Magnetic moments of Fe21In2B6 (Fm-3m)

The starting structure is that of Co21In2B6 (Fm-3m), with Co replaced by Fe.

VASP relaxed the atoms and the lattice in PBE, with PBE PAW potentials (B, Fe_pv, In_d), a 520 eV cutoff, Gaussian smearing of 0.1 eV and 4×4×4 k-points along the computed cell's own vectors. The spins are collinear and spin–orbit coupling is left out, so no moment has an orbital part. An atom's moment is the part within a sphere round it, so the atoms' moments needn't add up to the cell's. In a test, such moments on V to Ni lay typically 0.2 to 0.4 μB from measured ordered moments.

Computing times, on virtual CPUs of a shared server
Method | k-points | Work | Runs | Total CPU time
PBE (VASP) | 4×4×4 | 1 cell of 29 atoms, relaxed | 2 | 54 min
A total includes any relaxation, mostly from another method's geometry, and further runs for band edges, spin states, other properties or references, whose cells and meshes can differ.

The PBE formation energy is against the pure elements, each relaxed by the same method, and has no fitted corrections. In a test on known compounds, such values lay typically 0.05 eV per atom from measured enthalpies, and over 0.18 in one case of ten. It doesn't show whether the crystal is stable against other compounds.

The crystal is cubic, Fm-3m (No. 225), with a = 10.755 Å. These and the sites are of the conventional cell, and the computed one has 29 atoms.

Element | Site | Position | Spin moment in PBE (μB)
B | 24e | 0, 0, 0.2729 | −0.15
Fe | 4a | 0, 0, 0 | 2.68
Fe | 32f | 0.1125, 0.1125, 0.3875 | 1.97
Fe | 48h | 0, 0.1702, 0.1702 | 2.21
In | 8c | 1/4, 1/4, 1/4 | −0.11

Property | Method and value
Net spin moment of the 29-atom cell | PBE gives 43.31 μB
Formation energy | PBE gives −0.145 eV/atom
Volume | PBE gives 10.73 Å³ per atom

In PBE the state given has parallel spins, and no gap or one of under 0.1 eV. Its spins started with sizes of 3 μB on Fe. The crystal was relaxed from a start with parallel spins. No other order was tried, so the true one is left open. The relaxation kept the symmetry of the atoms and their starting spins. Any distortions of under 0.02 Å were then averaged out.